Sc2HfSe4 (Cmmm)

The starting structure is a calculated one, made by putting other elements into a structure from the Materials Project or the Crystallography Open Database and relaxing it with the learned potential PET-OMat.

Method
The geometry is from PBEsol (our DFT code, 420 eV cutoff) under symmetry constraints. Values from the machine-learned potential PET-OMat-S follow a separate relaxation.

Computing times, on virtual CPUs of a shared AMD EPYC server
Method | k-points | One run
PBEsol (our DFT code) | 7×7×11 | 43 s on 1 CPU
r2SCAN (our DFT code) | 7×7×11 | 95 s on 1 CPU
MS1 (VASP) | 7×7×11 | not given
HSE06 (our DFT code) | 6×6×9 | 85 s on 8 CPUs
HISS (our DFT code) | 4×4×6 | 94 s on 2 CPUs
PET-OMat-S | n/a | under 1 s on 1 CPU
One run is the wall time to compute the 7-atom cell from scratch, at fixed geometry with those k-points, plus any analysis of its bands, orbitals and charges, which differs between methods.

The resistivity is only the part that phonons cause in a perfect, ordered crystal, by the Boltzmann equation with harmonic phonons and no thermal expansion. In tests, half of 74 compounds measured 1.1 to 2 times r2SCAN's value, or 1.2 to 2.1 times PBEsol's, in part from their defects. A quarter measured more, carbides often several times as much, and a few about a third less than was computed. Spin-orbit coupling is left out, and can matter with Hf: in tests with Ta, W, Re, Ir and Pt, leaving it out put the resistivity 4 to 36% low. The mean over directions is the inverse of the mean conductivity, and is near a polycrystal's value.

Structure
The crystal is orthorhombic (Cmmm). Its primitive cell in JSON:
{"lattice_angstrom": [[3.8301, -5.2823, 0.0], [3.8301, 5.2823, 0.0], [0.0, 0.0, 3.7278]], "species": ["Sc", "Sc", "Se", "Se", "Se", "Se", "Hf"], "fractional": [[0.0, 0.5, 0.0], [0.5, 0.0, 0.0], [0.2468, 0.2468, 0.0], [0.7532, 0.7532, 0.0], [0.7579, 0.2421, 0.5], [0.2421, 0.7579, 0.5], [0.5, 0.5, 0.5]]}

Properties
Method | Formation energy (eV/atom) | Volume per atom (Å³) | Resistivity from phonons at 300 K (mean over directions), in μΩ cm | Bulk modulus (GPa)
PBEsol | −1.602 | 21.55 | 48.4 | 69
PET-OMat-S | −1.559 | 22.62 | n/a | 64

It has no band gap in PBEsol, and the states at the Fermi level are mainly Sc d and Hf d. It has none in HSE06 either.

Stability
At 0 K, PBEsol finds no imaginary vibration in a supercell of 112 atoms.